Computed properties of Pb3Sn2SeTe4 (I4mm)

The starting structure is that of Pb5SeTe4 (I4/mmm), with 2/5 of the Pb replaced by Sn in one ordered arrangement.

Method
The DFT code relaxed the cell in PBEsol, with the DFT code's soft PAW datasets, plane waves to 420 eV, Gaussian smearing of 0.02 eV. That geometry also served for the hybrid HSE06 and r2SCAN. A copy was also relaxed with the machine-learned potential PET-OMAD-S.

Computing times, on virtual CPUs of a shared Intel Xeon (Granite Rapids) server
Method | k-points | One run
PBEsol | 6×6×6 | 90 s on 2 CPUs
r2SCAN | 6×6×6 | 3.7 min on 1 CPU
HSE06 | 3×3×3 | 4.5 min on 2 CPUs
PET-OMAD-S | n/a | under 1 s on 1 CPU
One run is the wall time to compute the 10-atom cell from scratch, at fixed geometry with those k-points, plus any analysis of its bands, orbitals and charges, which differs between methods.

Spin-orbit coupling is left out of the properties listed below, though the crystal holds Pb and Te.

Properties
Method | Band gap (eV) | Formation energy (eV/atom) | Volume per atom (Å³)
PBEsol | 0.07 | −0.360 | 31.53
HSE06 | 0.27 | n/a | n/a
PET-OMAD-S | n/a | −0.362 | 31.53
r2SCAN | 0.20 | n/a | n/a

The PBEsol gap is so narrow that the bands may be crossed or inverted.

Stability
At 0 K, PET-OMAD-S finds a vibration that is very soft or unstable.

Structure
The crystal is tetragonal (I4mm). Its primitive cell in POSCAR format:
Pb3Sn2SeTe4
1.0
0 -4.4689 0
-4.4689 0 0
2.2344 -2.2344 -15.7866
Se Sn Te Pb
1 2 4 3
Direct
0.5017 0.4983 0.9965
0.2008 0.7992 0.5984
0.5962 0.4038 0.8076
0.8995 0.1005 0.201
0.3 0.7 0.4
0.6967 0.3033 0.6066
0.1008 0.8992 0.7984
0.405 0.595 0.1901
0.7983 0.2017 0.4034
0.001 0.999 0.9981